Relaxed structures: HfRuIrAl

In HfRuIrAl, every Al atom was replaced by In or Tl. Each began in the structure of HfRuIrAl, and the atoms and the lattice relaxed within its symmetry.

HfRuIrAl (F-43m), relaxed in WC (GPAW):
{"group": "F-43m", "cell": {"a": 6.238}, "sites": [["Al", "4b", 0, 0, 0.5], ["Hf", "4a", 0, 0, 0], ["Ir", "4d", 0.25, 0.25, 0.75], ["Ru", "4c", 0.25, 0.25, 0.25]]}

HfRuIrAl (F-43m), relaxed in mBEEF (VASP):
{"group": "F-43m", "cell": {"a": 6.193}, "sites": [["Al", "4b", 0, 0, 0.5], ["Hf", "4a", 0, 0, 0], ["Ir", "4d", 0.25, 0.25, 0.75], ["Ru", "4c", 0.25, 0.25, 0.25]]}

HfRuIrAl (F-43m), relaxed in r2SCAN+rVV10 (VASP):
{"group": "F-43m", "cell": {"a": 6.233}, "sites": [["Al", "4b", 0, 0, 0.5], ["Hf", "4a", 0, 0, 0], ["Ir", "4d", 0.25, 0.25, 0.75], ["Ru", "4c", 0.25, 0.25, 0.25]]}

HfRuIrIn (F-43m), relaxed in PBEsol (Quantum ESPRESSO):
{"group": "F-43m", "cell": {"a": 6.393}, "sites": [["Hf", "4a", 0, 0, 0], ["In", "4b", 0, 0, 0.5], ["Ir", "4d", 0.25, 0.25, 0.75], ["Ru", "4c", 0.25, 0.25, 0.25]]}

HfRuIrIn (F-43m), relaxed in WC (GPAW):
{"group": "F-43m", "cell": {"a": 6.41}, "sites": [["Hf", "4a", 0, 0, 0], ["In", "4b", 0, 0, 0.5], ["Ir", "4d", 0.25, 0.25, 0.75], ["Ru", "4c", 0.25, 0.25, 0.25]]}

HfRuIrIn (F-43m), relaxed in mBEEF (VASP):
{"group": "F-43m", "cell": {"a": 6.381}, "sites": [["Hf", "4a", 0, 0, 0], ["In", "4b", 0, 0, 0.5], ["Ir", "4d", 0.25, 0.25, 0.75], ["Ru", "4c", 0.25, 0.25, 0.25]]}

HfRuIrIn (F-43m), relaxed in r2SCAN+rVV10 (VASP):
{"group": "F-43m", "cell": {"a": 6.418}, "sites": [["Hf", "4a", 0, 0, 0], ["In", "4b", 0, 0, 0.5], ["Ir", "4d", 0.25, 0.25, 0.75], ["Ru", "4c", 0.25, 0.25, 0.25]]}

HfRuIrIn (F-43m), relaxed in LDA (SIESTA):
{"group": "F-43m", "cell": {"a": 6.358}, "sites": [["Hf", "4a", 0, 0, 0], ["In", "4b", 0, 0, 0.5], ["Ir", "4d", 0.25, 0.25, 0.75], ["Ru", "4c", 0.25, 0.25, 0.25]]}

HfRuIrTl (F-43m), relaxed in PBEsol (Quantum ESPRESSO):
{"group": "F-43m", "cell": {"a": 6.447}, "sites": [["Hf", "4a", 0, 0, 0], ["Ir", "4d", 0.25, 0.25, 0.75], ["Ru", "4c", 0.25, 0.25, 0.25], ["Tl", "4b", 0, 0, 0.5]]}

HfRuIrTl (F-43m), relaxed in WC (GPAW):
{"group": "F-43m", "cell": {"a": 6.462}, "sites": [["Hf", "4a", 0, 0, 0], ["Ir", "4d", 0.25, 0.25, 0.75], ["Ru", "4c", 0.25, 0.25, 0.25], ["Tl", "4b", 0, 0, 0.5]]}

HfRuIrTl (F-43m), relaxed in mBEEF (VASP):
{"group": "F-43m", "cell": {"a": 6.427}, "sites": [["Hf", "4a", 0, 0, 0], ["Ir", "4d", 0.25, 0.25, 0.75], ["Ru", "4c", 0.25, 0.25, 0.25], ["Tl", "4b", 0, 0, 0.5]]}

HfRuIrTl (F-43m), relaxed in r2SCAN+rVV10 (VASP):
{"group": "F-43m", "cell": {"a": 6.471}, "sites": [["Hf", "4a", 0, 0, 0], ["Ir", "4d", 0.25, 0.25, 0.75], ["Ru", "4c", 0.25, 0.25, 0.25], ["Tl", "4b", 0, 0, 0.5]]}

HfRuIrTl (F-43m), relaxed in LDA (SIESTA):
{"group": "F-43m", "cell": {"a": 6.414}, "sites": [["Hf", "4a", 0, 0, 0], ["Ir", "4d", 0.25, 0.25, 0.75], ["Ru", "4c", 0.25, 0.25, 0.25], ["Tl", "4b", 0, 0, 0.5]]}

HfRuIrTl (F-43m), held on the lattice of HfRuIrAl, relaxed in r2SCAN (VASP):
{"group": "F-43m", "cell": {"a": 6.242}, "sites": [["Hf", "4a", 0, 0, 0], ["Ir", "4d", 0.25, 0.25, 0.75], ["Ru", "4c", 0.25, 0.25, 0.25], ["Tl", "4b", 0, 0, 0.5]]}

HfRuIrTl (F-43m), held on the lattice of HfRuIrAl, relaxed in PBEsol (Quantum ESPRESSO):
{"group": "F-43m", "cell": {"a": 6.219}, "sites": [["Hf", "4a", 0, 0, 0], ["Ir", "4d", 0.25, 0.25, 0.75], ["Ru", "4c", 0.25, 0.25, 0.25], ["Tl", "4b", 0, 0, 0.5]]}

HfRuIrTl (F-43m), held on the lattice of HfRuIrAl, relaxed in WC (GPAW):
{"group": "F-43m", "cell": {"a": 6.238}, "sites": [["Hf", "4a", 0, 0, 0], ["Ir", "4d", 0.25, 0.25, 0.75], ["Ru", "4c", 0.25, 0.25, 0.25], ["Tl", "4b", 0, 0, 0.5]]}

HfRuIrTl (F-43m), held on the lattice of HfRuIrAl, relaxed in mBEEF (VASP):
{"group": "F-43m", "cell": {"a": 6.193}, "sites": [["Hf", "4a", 0, 0, 0], ["Ir", "4d", 0.25, 0.25, 0.75], ["Ru", "4c", 0.25, 0.25, 0.25], ["Tl", "4b", 0, 0, 0.5]]}

HfRuIrTl (F-43m), held on the lattice of HfRuIrAl, relaxed in r2SCAN+rVV10 (VASP):
{"group": "F-43m", "cell": {"a": 6.233}, "sites": [["Hf", "4a", 0, 0, 0], ["Ir", "4d", 0.25, 0.25, 0.75], ["Ru", "4c", 0.25, 0.25, 0.25], ["Tl", "4b", 0, 0, 0.5]]}

HfRuIrTl (F-43m), held on the lattice of HfRuIrAl, relaxed in LDA (SIESTA):
{"group": "F-43m", "cell": {"a": 6.178}, "sites": [["Hf", "4a", 0, 0, 0], ["Ir", "4d", 0.25, 0.25, 0.75], ["Ru", "4c", 0.25, 0.25, 0.25], ["Tl", "4b", 0, 0, 0.5]]}
